Crystal record: Na3LiSb2Nb2O12 (R3)

Na3LiSb2Nb2O12 was modelled from Li2TaNbO6 (R3; itself made from LiNbO3 by substitution) by replacing Ta by Sb, then replacing 75% of the Li by Na in an ordered pattern. Its cell repeats the parent's along one axis only, so it is a superlattice, whose gap and energy can be far from those of a well-mixed alloy.

Structure relaxed by PBE in a DFT program. Also run on that structure: the hybrid PBE0. Relaxed separately: the machine-learned potential MACE-MPA-0.

Computing times, on virtual CPUs of a shared Intel Xeon (Granite Rapids) server
Method | k-points | One run
PBE | 4×4×4 | 72 s on 1 CPU
PBE0 | 2×2×2 | 2.1 min on 1 CPU
MACE-MPA-0 | n/a | under 1 s on 1 CPU
One run is the wall time to compute the 20-atom cell from scratch, at fixed geometry with those k-points, plus any analysis of its bands, orbitals and charges, which differs between methods.

data_Na3LiSb2Nb2O12
_symmetry_space_group_name_H-M 'R3'
_symmetry_Int_Tables_number 146
_cell_length_a 5.466
_cell_length_b 5.466
_cell_length_c 27.342
_cell_angle_alpha 90
_cell_angle_beta 90
_cell_angle_gamma 120
loop_
_atom_site_label
_atom_site_fract_x
_atom_site_fract_y
_atom_site_fract_z
Na1 0 0 0.3755
Na2 0 0 0.8771
Li1 0 0 0.1134
Na3 0 0 0.6265
O1 0.3321 0.2363 0.2957
O2 0 0.6014 0.1291
O3 0.0942 0.3394 0.2125
O4 0.3301 0.0913 0.0464
Nb1 0 0 0.5029
Nb2 0 0 0.003
Sb1 0 0 0.2523
Sb2 0 0 0.7547

Property | PBE | PBE0 | MACE-MPA-0
Band gap (eV) | 2.51 | 4.76 | n/a
Formation energy (eV/atom) | −2.013 | n/a | −2.156
Volume per atom (Å³) | 11.79 | n/a | 11.89
Bulk modulus (GPa) | 128 | n/a | 127

In PBE the gap is indirect; the valence edge is mainly O p; the conduction edge is mainly Nb d, Sb s and O p.

At 0 K, PBE finds no imaginary vibration at the zone centre.